Computed properties of CdSnZnTe3 (Imm2)

CdSnZnTe3 was modelled from CdHgZnSe3 (Imm2; itself made from CdSe by substitution) by replacing Se by Te, then replacing Hg by Sn.

Method
The geometry is from PBEsol (VASP, 450 eV cutoff) under symmetry constraints. Single-point runs followed with the hybrid HSE06@PBE (GPAW). Values from the machine-learned potential PET-MAD-S 1.6 follow a separate relaxation.

Computing times, on virtual CPUs of a shared server
Method | k-points | One run
PBEsol (VASP) | 6×6×6 | not given
r2SCAN (GPAW) | 6×6×6 | 40 min on 8 CPUs
HSE06@PBE (GPAW) | 3×3×3 | 9 min on 2 CPUs
PET-MAD-S 1.6 | n/a | under 1 s on 1 CPU
One run is the wall time to compute the 6-atom cell from scratch, at fixed geometry with those k-points, plus any analysis of its bands, orbitals and charges, which differs between methods.

A machine-learned potential finds that this structure, once disturbed, distorts and gains at least 47 meV per atom. The HSE06@PBE k-mesh misses a band edge, which was reached by a step of 0.31 eV along the PBEsol bands. Spin-orbit coupling is left out of the properties listed below, though the crystal holds Te.

Structure
The crystal is orthorhombic, Imm2 (No. 44), with a = 4.492 Å, b = 4.518 Å, c = 20.718 Å. Its sites are Zn 2a (0, 0, 0.3265); Te 2b (0, 1/2, 0.0962), 2b (1/2, 0, 0.2580), 2b (0, 1/2, 0.3951); Cd 2a (0, 0, 0.6776); Sn 2a (0, 0, 0.9966).

Stability
At 0 K, PBEsol finds no imaginary vibration at the zone centre, though PET-MAD-S 1.6 finds a vibration that is very soft or unstable.

Properties
Band gap (eV): PBEsol gives 0.40, HSE06@PBE gives 0.86
Formation energy (eV/atom): PBEsol gives −0.191, PET-MAD-S 1.6 gives −0.332
Volume per atom (Å³): PBEsol gives 35.04, PET-MAD-S 1.6 gives 36.02
Highest TO phonon at Γ (cm⁻¹): PBEsol gives 170, PET-MAD-S 1.6 gives 169

In PBEsol the gap is indirect; the valence edge is mainly Te p and Sn s.